Relaxed structures: NaS

Biaxial strain was applied to NaS in the (11-20) plane. Positive strain is tensile. The atoms and the rest of the lattice relaxed, so that the only stress is the imposed one.

NaS (P63/mmc), relaxed in PBE+D3 (CP2K):
{"group": "P6_3/mmc", "cell": {"a": 4.498, "c": 10.059}, "sites": [["Na", "2a", 0, 0, 0], ["Na", "2c", "1/3", "2/3", 0.25], ["S", "4f", "1/3", "2/3", 0.6417]]}

NaS (P63/mmc), -3% biaxial strain in the (11-20) plane, relaxed in PBEsol (VASP):
{"group": "Cmcm", "cell": {"a": 4.548, "b": 7.487, "c": 9.736}, "sites": [["Na", "4a", 0, 0, 0], ["Na", "4c", 0, 0.3225, 0.75], ["S", "8f", 0, 0.3386, 0.1394]]}

NaS (P63/mmc), -1.5% biaxial strain in the (11-20) plane, relaxed in PBEsol (VASP):
{"group": "Cmcm", "cell": {"a": 4.5, "b": 7.602, "c": 9.886}, "sites": [["Na", "4a", 0, 0, 0], ["Na", "4c", 0, 0.3285, 0.75], ["S", "8f", 0, 0.3355, 0.141]]}

NaS (P63/mmc), -1.5% biaxial strain in the (11-20) plane, relaxed in PBE+D3 (CP2K):
{"group": "Cmcm", "cell": {"a": 4.54, "b": 7.673, "c": 9.908}, "sites": [["Na", "4a", 0, 0, 0], ["Na", "4c", 0, 0.3286, 0.75], ["S", "8f", 0, 0.3352, 0.1402]]}

NaS (P63/mmc), +1.5% biaxial strain in the (11-20) plane, relaxed in PBEsol (VASP):
{"group": "Cmcm", "cell": {"a": 4.414, "b": 7.834, "c": 10.187}, "sites": [["Na", "4a", 0, 0, 0], ["Na", "4c", 0, 0.3367, 0.25], ["S", "8f", 0, 0.3325, 0.644]]}

NaS (P63/mmc), +3% biaxial strain in the (11-20) plane, relaxed in PBEsol (VASP):
{"group": "Cmcm", "cell": {"a": 4.373, "b": 7.95, "c": 10.338}, "sites": [["Na", "4a", 0, 0, 0], ["Na", "4c", 0, 0.3398, 0.25], ["S", "8f", 0, 0.3321, 0.6454]]}

NaS (P63/mmc), +3% biaxial strain in the (11-20) plane, relaxed in PBE+D3 (CP2K):
{"group": "Cmcm", "cell": {"a": 4.42, "b": 8.024, "c": 10.361}, "sites": [["Na", "4a", 0, 0, 0], ["Na", "4c", 0, 0.3389, 0.25], ["S", "8f", 0, 0.3329, 0.6446]]}

NaS (P63/mmc), +3% biaxial strain in the (11-20) plane, other dimensions held, relaxed in PBEsol (VASP):
{"group": "Cmcm", "cell": {"a": 4.456, "b": 7.95, "c": 10.338}, "sites": [["Na", "4a", 0, 0, 0], ["Na", "4c", 0, 0.3359, 0.25], ["S", "8f", 0, 0.3337, 0.6455]]}

NaS (P63/mmc), +3% biaxial strain in the (11-20) plane, other dimensions held, relaxed in PBE+D3 (CP2K):
{"group": "Cmcm", "cell": {"a": 4.498, "b": 8.024, "c": 10.361}, "sites": [["Na", "4a", 0, 0, 0], ["Na", "4c", 0, 0.3371, 0.25], ["S", "8f", 0, 0.3329, 0.6446]]}
